Relaxed structures: In3Ga2Te5

Films of In3Ga2Te5 were cut with (001), (100) or (110) faces. Each has the bulk's composition, and bare surfaces. Indices refer to the conventional cell of the ordered crystal (I4/mmm). On the cubic axes of the simpler crystal in which Ga and In aren't told apart, (001) is of the type {100}, (100) is of the type {110} and (110) is of the type {100}. The in-plane lattice was held at the bulk's, and all atoms relaxed.

The (001) surface of In3Ga2Te5 (I4/mmm), 15.0 Å film, relaxed in r2SCAN:
10
Lattice="4.3356 0 0 0 4.3356 0 0 0 24.9779" pbc="T T F"
Te 2.168 2.168 6.196
In 0 0 6.466
Te 0 0 9.412
Ga 2.168 2.168 9.37
In 0 0 12.489
Te 2.168 2.168 12.489
Te 0 0 15.566
Ga 2.168 2.168 15.608
In 0 0 18.512
Te 2.168 2.168 18.782

The (100) surface of In3Ga2Te5 (I4/mmm), 8.6 Å film, relaxed in r2SCAN:
40
Lattice="30.2353 0 0 0 4.3356 0 0 0 19.4227" pbc="T T F"
Te 2.691 2.168 5.909
Te 27.544 2.168 5.909
In 6.153 2.168 6.334
Te 15.118 2.168 6.281
In 24.082 2.168 6.334
Te 9.555 2.168 6.415
Te 20.68 2.168 6.415
In 0 2.168 6.751
Ga 12.285 2.168 7.18
Ga 17.951 2.168 7.18
Ga 2.93 0 7.842
Ga 27.305 0 7.842
In 15.118 0 8.246
In 9.071 0 8.362
In 21.164 0 8.362
Te 0 0 8.609
Te 6.022 0 8.57
Te 24.213 0 8.57
Te 12.2 0 8.927
Te 18.035 0 8.927
Te 2.917 2.168 10.495
Te 27.318 2.168 10.495
Te 15.118 2.168 10.813
Te 9.096 2.168 10.852
Te 21.14 2.168 10.852
In 6.047 2.168 11.06
In 24.189 2.168 11.06
In 0 2.168 11.177
Ga 12.188 2.168 11.581
Ga 18.048 2.168 11.581
Ga 2.833 0 12.243
Ga 27.402 0 12.243
In 15.118 0 12.672
Te 5.562 0 13.008
Te 24.673 0 13.008
Te 0 0 13.142
In 8.964 0 13.089
In 21.271 0 13.089
Te 12.426 0 13.514
Te 17.809 0 13.514

The (110) surface of In3Ga2Te5 (I4/mmm), 9.1 Å film, relaxed in r2SCAN:
30
Lattice="6.1315 0 0 -3.0658 15.1176 0 0 0 19.0554" pbc="T T F"
Te 3.066 0 6.274
Te 3.066 5.981 6.27
Te 0 9.137 6.27
Te 0 2.984 6.355
Te 3.066 12.134 6.355
In 0 0 6.498
In 0 6.054 6.474
In 3.066 9.064 6.474
Ga 3.066 2.947 6.634
Ga 0 12.17 6.634
Te 0 0 9.528
In 3.066 0 9.528
Ga 0 2.962 9.528
Te 3.066 3.008 9.528
Te 0 6.011 9.528
In 3.066 6.054 9.528
In 0 9.064 9.528
Te 3.066 9.106 9.528
Te 0 12.109 9.528
Ga 3.066 12.156 9.528
Ga 3.066 2.947 12.421
Ga 0 12.17 12.421
In 0 0 12.557
In 0 6.054 12.581
In 3.066 9.064 12.581
Te 0 2.984 12.701
Te 3.066 12.134 12.701
Te 3.066 0 12.781
Te 3.066 5.981 12.786
Te 0 9.137 12.786
